Computed properties of BaPdMnGa (R3m)

This crystal was modelled from BaPdCuGa (R3m) by replacing Cu by Mn.

Structure relaxed by r2SCAN in our DFT code. Also run on that structure: TPSS (VASP). Relaxed separately: PBEsol (our DFT code) and the machine-learned potential SevenNet-0.

Computing times, on virtual CPUs of a shared AMD EPYC server
Method | k-points | One run
r2SCAN (our DFT code) | 9×9×9 | 2.3 min on 1 CPU
PBEsol (our DFT code) | 9×9×9 | 78 s on 1 CPU
r2SCAN+SOC (VASP) | 9×9×9 | not given
TPSS (VASP) | 9×9×9 | not given
SevenNet-0 | n/a | under 1 s on 1 CPU
One run is the wall time to compute the 4-atom cell from scratch, at fixed geometry with those k-points, plus any analysis of its bands, orbitals and charges, which differs between methods.

r2SCAN tends to overstate a metal's moments. The formation energy's elemental references include antiferromagnetic fcc Mn. The density of states is a broadened average over interpolated bands, and can be 20% or more from the value at the Fermi level itself. Bulk BaPdMnGa was computed with parallel spins. At its relaxed geometry under PBEsol, the lower of two antiparallel starts ends within 15 meV per magnetic atom, so the true order is left open.

The crystal is trigonal, R3m (No. 160, hexagonal axes), with a = 4.483 Å, c = 17.235 Å. Its sites are Mn 3a (0, 0, 0.8134); Ga 3a (0, 0, 0.5065); Pd 3a (0, 0, 0.1889); Ba 3a (0, 0, 0.9986).

Property | Method and value
Formation energy (eV/atom) | r2SCAN gives −0.469, PBEsol gives −0.257, SevenNet-0 gives −0.304
Spin moment per atom (μB) | r2SCAN gives 1.00, PBEsol gives 0.85, TPSS gives 0.94
Volume per atom (Å³) | r2SCAN gives 25.00, PBEsol gives 23.55, SevenNet-0 gives 24.98
Bulk modulus (GPa) | r2SCAN gives 49, PBEsol gives 51, SevenNet-0 gives 48
Density of states at E_F (states/eV per atom) | r2SCAN gives 0.34, PBEsol gives 0.79, TPSS gives 0.71
Shear modulus (GPa) | r2SCAN gives 20, PBEsol gives 23, SevenNet-0 gives 17
Highest phonon at Γ (cm⁻¹) | PBEsol gives 235, SevenNet-0 gives 204

It has no band gap in r2SCAN.

At 0 K, PBEsol finds no imaginary vibration at the zone centre.